Relaxed structures: PrZnSbO

Films of PrZnSbO with (100) faces were cut to different thicknesses. Each has the bulk's composition, and bare surfaces. The in-plane lattice was held at the bulk's, and all atoms relaxed.

PrZnSbO (P4/nmm), spin-polarized, relaxed in PBEsol:
{"group": "P4/nmm", "origin": 2, "cell": {"a": 4.08, "c": 9.454}, "sites": [["O", "2b", 0.25, 0.75, 0.5], ["Pr", "2c", 0.25, 0.25, 0.6185], ["Sb", "2c", 0.25, 0.25, 0.1867], ["Zn", "2a", 0.25, 0.75, 0]]}

The (100) surface of PrZnSbO (P4/nmm), 6.1 Å film, spin-polarized, relaxed in PBEsol:
12
Lattice="4.0826 0 0 0 9.4485 0 0 0 17.0862" pbc="T T F"
Sb 0 1.681 6.156
O 2.041 4.79 6.637
Pr 0 5.634 6.66
Zn 2.041 0.244 6.816
Zn 0 0.412 8.543
Pr 2.041 3.378 8.543
O 0 4.519 8.543
Sb 2.041 7.672 8.543
Zn 2.041 0.244 10.27
O 2.041 4.79 10.449
Pr 0 5.634 10.426
Sb 0 1.681 10.93

The (100) surface of PrZnSbO (P4/nmm), 8.2 Å film, spin-polarized, relaxed in PBEsol:
16
Lattice="4.0826 0 0 0 9.4485 0 0 0 19.1294" pbc="T T F"
Sb 0 1.88 6.22
Zn 2.041 0.428 6.744
O 2.041 4.856 6.661
Pr 0 5.704 6.711
Zn 0 0.255 8.443
Sb 2.041 7.79 8.374
Pr 2.041 3.504 8.546
O 0 4.66 8.622
O 2.041 4.788 10.507
Pr 0 5.944 10.583
Zn 2.041 9.194 10.686
Sb 0 1.659 10.755
Pr 2.041 3.744 12.419
Zn 0 9.02 12.385
O 0 4.593 12.468
Sb 2.041 7.568 12.909
